Relaxed structures: TaN

One point defect at a time was put into TaN: N vacancy; Ta vacancy (3-fold site). The perfect cell has 36 atoms. Its lattice was held, and the atoms relaxed.

A neutral N vacancy in TaN (P-62m), 36-atom cell, relaxed in PBE (VASP):
35
Lattice="5.2305 0 5.8487 -2.6153 4.5298 5.8487 -2.6153 -4.5298 5.8487" pbc="T T T"
N -1.024 -1.769 2.91
Ta 0.02 0 2.911
N -1.024 1.769 2.91
N 2.07 0 2.976
N -1.028 -1.813 5.847
Ta -0.022 0 5.846
N -1.028 1.813 5.847
N 2.033 0 5.857
Ta -0.009 -3.032 7.329
Ta -2.611 -1.518 7.299
Ta 2.614 -1.509 7.308
Ta -2.611 1.518 7.299
Ta 2.614 1.509 7.308
Ta -0.009 3.032 7.329
N -3.16 0 8.715
N 1.599 -2.755 8.781
N -1.028 -1.784 8.781
Ta -0.019 0 8.776
N 2.036 0 8.776
N -1.028 1.784 8.781
N 1.599 2.755 8.781
Ta -2.631 -1.497 10.22
Ta 2.619 -1.516 10.232
Ta -2.631 1.497 10.22
Ta 2.619 1.516 10.232
Ta 0.002 -3.022 10.253
Ta 0.002 3.022 10.253
N 1.604 -2.791 11.697
N -1.063 -1.776 11.702
Ta -5.122 0 11.691
Ta -0.039 0 11.701
N 2.041 0 11.689
N -1.063 1.776 11.702
N 1.604 2.791 11.697
Ta 0.023 0 14.635

A neutral Ta vacancy (3-fold site) in TaN (P-62m), 36-atom cell, relaxed in PBE (VASP):
{"group": "R3m", "cell": {"a": 9.06, "c": 17.546}, "sites": [["N", "9b", 0.0671, 0.5335, 0.6667], ["N", "9b", 0.07, 0.535, 0.3335], ["N", "9b", 0.0718, 0.5359, 0.9998], ["N", "9b", 0.0724, 0.5362, 0.166], ["N", "9b", 0.0737, 0.5369, 0.8326], ["N", "9b", 0.0741, 0.5371, 0.5016], ["Ta", "3a", 0, 0, 0.1673], ["Ta", "3a", 0, 0, 0.3317], ["Ta", "3a", 0, 0, 0.5006], ["Ta", "3a", 0, 0, 0.6676], ["Ta", "3a", 0, 0, 0.8313], ["Ta", "18c", 0.0001, 0.3346, 0.5842], ["Ta", "18c", 0.0001, 0.335, 0.7493]]}
